Crystal record: La3Y3TaNbO14 (P1)

La3Y3TaNbO14 was built from La3Y3Ta2O14 (Pm; itself made from La3NbO7 by substitution) by replacing 50% of the Ta by Nb in an ordered pattern.

We optimised the atoms and lattice with plane-wave r2SCAN in VASP. We then ran the hybrid HSE06 (VASP) on the result. For comparison we relaxed it with PBEsol (VASP).

Computing times, on virtual CPUs of a shared server
Method | k-points | One run
r2SCAN (VASP) | 3×3×3 | not given
r2SCAN (GPAW) | 3×3×3 | 66 min on 8 CPUs
PBEsol (VASP) | 3×3×3 | not given
TPSS (VASP) | 3×3×3 | not given
HSE06 (VASP) | 2×2×2 | not given
One run is the wall time to compute the 22-atom cell from scratch, at fixed geometry with those k-points, plus any analysis of its bands, orbitals and charges, which differs between methods.

Triclinic, P1 (No. 1), with a = 6.543 Å, b = 6.573 Å, c = 7.646 Å, α = 90.0°, β = 90.0°, γ = 110.3°
O (0.579, 0.554, 0.501), (0.411, 0.445, 0.000), (0.098, 0.844, 0.501), (0.883, 0.165, 0.001), (0.844, 0.130, 0.499), (0.160, 0.875, 0.999), (0.196, 0.468, 0.294), (0.816, 0.548, 0.787), (0.430, 0.179, 0.265), (0.578, 0.818, 0.787), (0.192, 0.461, 0.709), (0.817, 0.552, 0.215), (0.579, 0.819, 0.212), (0.430, 0.178, 0.735)
Y (0.517, 0.041, 0.999), (0.057, 0.517, 0), (0.943, 0.487, 0.501)
La (0.475, 0.928, 0.499), (0.000, 0.004, 0.752), (0.994, 0.995, 0.246)
Nb (0.501, 0.494, 0.246)
Ta (0.502, 0.496, 0.752)

At 0 K, the machine-learned potential SevenNet-0 finds no imaginary vibration at the zone centre.

Method | Band gap (eV) | Formation energy (eV/atom) | Volume per atom (Å³) | Harmonic-mean hole mass (m_e)
r2SCAN | 3.64 | −3.719 | 14.02 | 1.99
HSE06 | 4.68 | n/a | n/a | n/a
PBEsol | 3.16 | −3.483 | 13.73 | 1.88

In r2SCAN the gap is indirect; the valence edge is mainly O p; the conduction edge is mainly Nb d and Ta d.